Crystal record: Mg2Pb3S4Se (Imm2)

The starting structure is that of PbS (Fm-3m), with 1/5 of the S replaced by Se and 2/5 of the Pb replaced by Mg in one ordered arrangement.

How was it computed?
PBEsol: plane-wave DFT (VASP), gave the structure
PET-MAD-S 1.6: machine-learned potential, relaxed for itself

Computing times, on virtual CPUs of a shared server
Method | k-points | One run
PBEsol (VASP) | 6×6×6 | 3.4 min on 2 CPUs
PET-MAD-S 1.6 | n/a | under 1 s on 1 CPU
One run is the wall time to compute the 10-atom cell from scratch, at fixed geometry with those k-points, plus any analysis of its bands, orbitals and charges, which differs between methods.

A machine-learned potential finds that this structure, once disturbed, distorts and gains at least 15 meV per atom. Spin-orbit coupling is left out of the properties listed below, though the crystal holds Pb. The formation energy's elemental references include the S8 molecule.

Where are the atoms?
The crystal is orthorhombic (Imm2). Its primitive cell in POSCAR format:
Mg2Pb3S4Se
1.0
-3.9582 0 0
0 -5.7831 0
1.9791 2.8915 10.1314
Mg S Se Pb
2 4 1 3
Direct
0.2101 0.2101 0.4203
0.3971 0.3971 0.7942
0.9787 0.4787 0.9574
0.1975 0.6975 0.395
0.8013 0.3013 0.6026
0.4004 0.9004 0.8007
0.6202 0.1202 0.2404
0.9988 0.9988 0.9976
0.5972 0.5972 0.1945
0.7987 0.7987 0.5973

What does the calculation predict?
Property | PBEsol | PET-MAD-S 1.6
Band gap (eV) | 0.69 | n/a
Formation energy (eV/atom) | −0.824 | −0.996
Volume per atom (Å³) | 23.19 | 23.96
Harmonic-mean electron mass (m_e) | 0.261 | n/a
Harmonic-mean hole mass (m_e) | 0.38 | n/a

In PBEsol the gap is indirect; the valence edge is mainly S p and Pb s; the conduction edge is mainly Pb p and S s.

What is known of its stability?
At 0 K, PET-MAD-S 1.6 finds it unstable, with imaginary vibration at the zone centre (down to 96i cm⁻¹).